Na2NbSbO6 (R3)

Na2NbSbO6 was built from NaNbO3 (R-3) by replacing 50% of the Nb by Sb in an ordered pattern.

VASP relaxed the cell in PBE, with PBE PAW potentials (O, Na_pv, Nb_sv, Sb), a 520 eV cutoff, Gaussian smearing of 0.02 eV. That geometry also served for the hybrid HSEsol (VASP) and r2SCAN (VASP). A copy was also relaxed with the machine-learned potential MACE-MPA-0.

Computing times, on virtual CPUs of a shared server
Method | k-points | One run
PBE (VASP) | 6×6×6 | 4 min on 1 CPU
r2SCAN (VASP) | 6×6×6 | 4.8 min on 2 CPUs
HSEsol (VASP) | 3×3×3 | 5.5 min on 4 CPUs
MACE-MPA-0 | n/a | under 1 s on 1 CPU
One run is the wall time to compute the 10-atom cell from scratch, at fixed geometry with those k-points, plus any analysis of its bands, orbitals and charges, which differs between methods.

Trigonal, R3 (No. 146, hexagonal axes), with a = 5.410 Å, c = 15.994 Å
O 9b (0.3213, 0.2711, 0.2361), 9b (0.3487, 0.0676, 0.0951)
Na 3a (0, 0, 0.3631), 3a (0, 0, 0.6414)
Sb 3a (0, 0, 0.1560)
Nb 3a (0, 0, 0.8458)

Na has 6 O at 2.37 to 2.60 Å; Nb has 6 O at 1.95 to 2.09 Å; Sb has 6 O at 1.99 to 2.07 Å.

Property | Method and value
Band gap (eV) | PBE gives 2.72, HSEsol gives 4.18, r2SCAN gives 3.16
Formation energy (eV/atom) | PBE gives −2.060, MACE-MPA-0 gives −2.155
Volume per atom (Å³) | PBE gives 13.51, MACE-MPA-0 gives 13.55
Mean static permittivity | PBE gives 11.8
Bulk modulus (GPa) | PBE gives 74, MACE-MPA-0 gives 69
Mean electronic permittivity | PBE gives 3.81
Shear modulus (GPa) | PBE gives 35, MACE-MPA-0 gives 34

In PBE the gap is nearly direct; the valence edge is mainly O p; the conduction edge is mainly Nb d, O p and Sb s.

At 0 K, PBE finds no imaginary vibration at the zone centre. Its PBE energy of mixing from NaNbO3 and NaSbO3 in the R-3 structure is +42 meV/atom.